CsLiNb2Se6 (R32)

This crystal was modelled from KLiNb2O6 (R32; itself made from LiNbO3 by substitution) by replacing K by Cs, then replacing O by Se.

We optimised the atoms and lattice with plane-wave PBEsol in VASP, keeping the symmetry. For comparison we relaxed it with the machine-learned potential MACE-MPA-0.

Computing times, on virtual CPUs of a shared server
Method | k-points | One run
PBEsol (VASP) | 5×5×5 | 5.5 min on 1 CPU
MACE-MPA-0 | n/a | under 1 s on 1 CPU
One run is the wall time to compute the 10-atom cell from scratch, at fixed geometry with those k-points, plus any analysis of its bands, orbitals and charges, which differs between methods.

An atom moved by 0.8 Å as the cell relaxed, so its bonds may not be those that it was built with. A machine-learned potential finds that this structure, once disturbed, distorts and gains at least 97 meV per atom.

The crystal is trigonal (R32). Its primitive cell in extended XYZ format, in Å:
10
Lattice="3.499 2.0202 5.7358 -3.499 2.0202 5.7358 0 -4.0403 5.7358" pbc="T T T"
Li 0 0 8.604
Se -2.619 0 8.604
Se 1.309 2.268 8.604
Se -0.219 2.02 5.736
Se -1.64 -1.2 5.736
Se 1.859 -0.82 5.736
Se 1.309 -2.268 8.604
Cs 0 0 0
Nb 0 0 4.292
Nb 0 0 12.916

Li has 3 Se at 2.62 Å; Nb has 6 Se at 2.49 to 2.62 Å.

At 0 K, MACE-MPA-0 finds it unstable, with imaginary vibration at the zone centre (down to 73i cm⁻¹).

Formation energy (eV/atom): PBEsol gives −0.728, MACE-MPA-0 gives −0.705
Volume per atom (Å³): PBEsol gives 24.33, MACE-MPA-0 gives 25.95

It has no band gap in PBEsol.